Hexagonal Hf2Nb3N5 from first principles

Hf2Nb3N5 was modelled from Ti2Nb3N5 (P-6m2; itself made from NbN by substitution) by replacing Ti by Hf.

Method
We optimised the atoms and lattice with plane-wave LDA in VASP, keeping the symmetry. For comparison we relaxed it with the machine-learned potential PET-OMat-S.

Computing times, on virtual CPUs of a shared server
Method | k-points | One run
LDA (VASP) | 14×14×3 | 4.2 min on 1 CPU
r2SCAN+rVV10 (VASP) | 14×14×3 | 8.4 min on 2 CPUs
PET-OMat-S | n/a | under 1 s on 1 CPU
One run is the wall time to compute the 10-atom cell from scratch, at fixed geometry with those k-points, plus any analysis of its bands, orbitals and charges, which differs between methods.

The density of states is a broadened average over interpolated bands, and can be 20% or more from the value at the Fermi level itself.

Properties
Property | LDA | PET-OMat-S
Formation energy (eV/atom) | −1.665 | −1.271
Volume per atom (Å³) | 10.82 | 11.42
Bulk modulus (GPa) | n/a | 283
Density of states at E_F (states/eV per atom) | 0.34 | n/a

It has no band gap in LDA, and the states at the Fermi level are mainly Hf d and Nb d.

Stability
At 0 K, PET-OMat-S finds no imaginary vibration in a supercell of 40 atoms.

Structure
data_Hf2Nb3N5
_symmetry_space_group_name_H-M 'P-6m2'
_symmetry_Int_Tables_number 187
_cell_length_a 2.962
_cell_length_b 2.962
_cell_length_c 14.24
_cell_angle_alpha 90
_cell_angle_beta 90
_cell_angle_gamma 120
loop_
_atom_site_label
_atom_site_fract_x
_atom_site_fract_y
_atom_site_fract_z
N1 0.3333 0.6667 0.0987
N2 0.3333 0.6667 0.2949
N3 0.3333 0.6667 0.5
Hf1 0.6667 0.3333 0.3989
Nb1 0.6667 0.3333 0
Nb2 0.6667 0.3333 0.1985